Relaxed structures: B5P3As2

In B5P3As2, one P atom in 9 (site 2 of 2) was replaced by S, Ge or Se. All runs used one cell of 30 atoms, in which the atoms and the lattice relaxed.

B5P3As2 (Imm2), relaxed in PBEsol (Quantum ESPRESSO):
{"group": "Imm2", "cell": {"a": 3.269, "b": 16.358, "c": 4.622}, "sites": [["As", "4d", 0, 0.1981, 0.7476], ["B", "2b", 0, 0.5, 0.0082], ["B", "4d", 0, 0.0953, 0.0101], ["B", "4d", 0, 0.3047, 0.9852], ["P", "2a", 0, 0, 0.7533], ["P", "4d", 0, 0.4035, 0.7514]]}

S substituting for P (site 2 of 2) in B5P3As2 (Imm2), 1 in 9, relaxed in r2SCAN (VASP):
30
Lattice="-3.2901 0 -4.6287 -6.5691 0 4.6208 -1.645 8.1777 -2.3144" pbc="T T T"
B -3.29 1.577 -4.557
P -4.94 1.574 -3.465
As -4.936 4.935 -3.487
B -8.213 3.198 -2.386
B -4.927 3.197 -2.387
B -4.933 0 -2.279
B -1.704 0 -2.304
B -8.214 6.616 -2.267
B -4.931 6.618 -2.267
B -1.645 6.601 -2.243
As -9.862 3.24 -1.192
As -6.572 3.24 -1.176
As -3.291 3.243 -1.173
P -9.852 6.594 -1.163
P -6.574 6.589 -1.157
P -3.295 6.604 -1.15
P -6.569 0 -1.134
P -3.296 0 -1.135
B -9.867 4.977 -0.077
B -6.568 4.98 -0.072
B -3.282 4.981 -0.072
B -6.569 1.562 0.047
B -3.285 1.559 0.048
As -8.217 4.938 1.123
As -4.927 4.938 1.138
P -8.207 1.584 1.151
P -4.929 1.589 1.157
B -8.222 3.201 2.238
B -4.869 0 2.323
S -6.567 0 3.493

S substituting for P (site 2 of 2) in B5P3As2 (Imm2), 1 in 9, relaxed in PBEsol (Quantum ESPRESSO):
30
Lattice="-3.2817 0 -4.6153 -6.5532 0 4.608 -1.6409 8.1614 -2.3076" pbc="T T T"
B -3.281 1.561 -4.548
P -4.928 1.565 -3.456
As -4.924 4.928 -3.475
B -8.193 3.19 -2.383
B -4.914 3.186 -2.385
B -4.92 0 -2.27
B -1.681 0 -2.283
B -8.193 6.605 -2.259
B -4.92 6.609 -2.256
B -1.64 6.6 -2.241
As -9.838 3.231 -1.187
As -6.555 3.231 -1.173
As -3.283 3.233 -1.167
P -9.826 6.586 -1.16
P -6.56 6.58 -1.152
P -6.554 0 -1.131
P -3.287 0 -1.131
P -3.287 6.596 -1.149
B -9.844 4.97 -0.08
B -6.552 4.971 -0.075
B -3.273 4.975 -0.077
B -6.553 1.556 0.049
B -3.279 1.552 0.052
P -8.185 1.576 1.148
As -8.197 4.931 1.121
As -4.914 4.931 1.135
P -4.92 1.581 1.155
B -8.203 3.192 2.228
B -4.874 0 2.328
S -6.552 0 3.478

Ge substituting for P (site 2 of 2) in B5P3As2 (Imm2), 1 in 9, relaxed in r2SCAN (VASP):
30
Lattice="-3.2856 0 -4.644 -6.5756 0 4.6472 -1.6428 8.2237 -2.322" pbc="T T T"
B -3.292 1.648 -4.56
P -4.93 1.606 -3.468
As -4.927 4.96 -3.497
B -8.217 3.21 -2.381
B -4.939 3.222 -2.377
B -4.926 0 -2.284
B -1.714 0 -2.34
B -4.922 6.644 -2.29
B -8.218 6.656 -2.277
B -1.649 6.576 -2.238
P -6.569 0 -1.157
P -3.291 0 -1.156
As -9.86 3.275 -1.154
As -6.581 3.264 -1.159
As -3.284 3.264 -1.175
P -6.562 6.635 -1.161
P -9.874 6.629 -1.149
P -3.287 6.618 -1.146
B -9.85 5.018 -0.059
B -6.574 5.014 -0.059
B -3.296 5.002 -0.055
B -6.575 1.567 0.045
B -3.279 1.58 0.032
P -8.232 1.595 1.173
P -4.919 1.588 1.161
As -8.218 4.949 1.168
As -4.938 4.959 1.163
B -4.861 0 2.308
B -8.207 3.206 2.263
Ge -6.575 0 3.494

Ge substituting for P (site 2 of 2) in B5P3As2 (Imm2), 1 in 9, relaxed in PBEsol (Quantum ESPRESSO):
30
Lattice="-3.2784 0 -4.6347 -6.5611 0 4.6377 -1.6392 8.2064 -2.3173" pbc="T T T"
B -3.285 1.641 -4.547
P -4.92 1.598 -3.461
As -4.916 4.951 -3.489
B -8.199 3.2 -2.38
B -4.929 3.213 -2.375
B -4.916 0 -2.277
B -1.711 0 -2.333
B -8.2 6.646 -2.27
B -4.911 6.633 -2.283
B -1.646 6.565 -2.23
P -6.554 0 -1.155
P -3.284 0 -1.155
As -9.839 3.266 -1.151
As -6.567 3.256 -1.154
As -3.277 3.255 -1.172
P -6.548 6.625 -1.16
P -9.852 6.619 -1.148
P -3.281 6.609 -1.143
B -9.827 5.01 -0.062
B -6.56 5.007 -0.062
B -3.29 4.994 -0.058
B -6.561 1.561 0.048
B -3.272 1.574 0.034
P -8.212 1.588 1.169
P -4.908 1.582 1.157
As -8.199 4.94 1.166
As -4.927 4.951 1.163
B -4.848 0 2.304
B -8.188 3.196 2.255
Ge -6.559 0 3.485

Se substituting for P (site 2 of 2) in B5P3As2 (Imm2), 1 in 9, relaxed in r2SCAN (VASP):
30
Lattice="-3.3041 0 -4.6532 -6.5972 0 4.6453 -1.6521 8.207 -2.3266" pbc="T T T"
B -3.31 1.664 -4.537
P -4.968 1.596 -3.47
As -4.955 4.949 -3.508
B -1.779 0 -2.368
B -8.249 3.206 -2.393
B -4.956 3.215 -2.387
B -4.952 0 -2.291
B -8.251 6.64 -2.28
B -4.944 6.634 -2.289
B -1.658 6.543 -2.21
As -9.903 3.273 -1.192
As -6.603 3.257 -1.176
As -3.303 3.258 -1.182
P -9.902 6.604 -1.169
P -6.588 6.606 -1.178
P -6.585 0 -1.147
P -3.32 0 -1.147
P -3.315 6.611 -1.144
B -9.901 4.999 -0.067
B -6.596 5.001 -0.067
B -3.304 4.992 -0.06
B -6.599 1.567 0.046
B -3.292 1.573 0.037
P -4.936 1.601 1.149
As -8.251 4.934 1.134
P -8.25 1.603 1.158
As -4.951 4.95 1.151
B -4.821 0 2.282
B -8.249 3.208 2.259
Se -6.6 0 3.494

Se substituting for P (site 2 of 2) in B5P3As2 (Imm2), 1 in 9, relaxed in PBEsol (Quantum ESPRESSO):
30
Lattice="-3.296 0 -4.6385 -6.5823 0 4.6316 -1.648 8.1944 -2.3193" pbc="T T T"
B -3.302 1.653 -4.525
P -4.957 1.588 -3.459
As -4.943 4.944 -3.495
B -1.765 0 -2.352
B -8.229 3.199 -2.389
B -4.943 3.207 -2.383
B -4.941 0 -2.282
B -8.231 6.633 -2.271
B -4.933 6.628 -2.279
B -1.654 6.541 -2.205
As -6.587 3.249 -1.171
As -9.88 3.266 -1.187
As -3.295 3.25 -1.176
P -9.876 6.597 -1.165
P -6.574 6.599 -1.174
P -6.569 0 -1.142
P -3.314 0 -1.142
P -3.309 6.606 -1.14
B -9.879 4.994 -0.07
B -6.581 4.996 -0.07
B -3.295 4.987 -0.064
B -6.583 1.562 0.048
B -3.285 1.567 0.041
P -4.926 1.595 1.146
As -8.232 4.928 1.132
As -4.939 4.945 1.148
P -8.228 1.597 1.154
B -8.231 3.2 2.249
B -4.819 0 2.282
Se -6.585 0 3.481
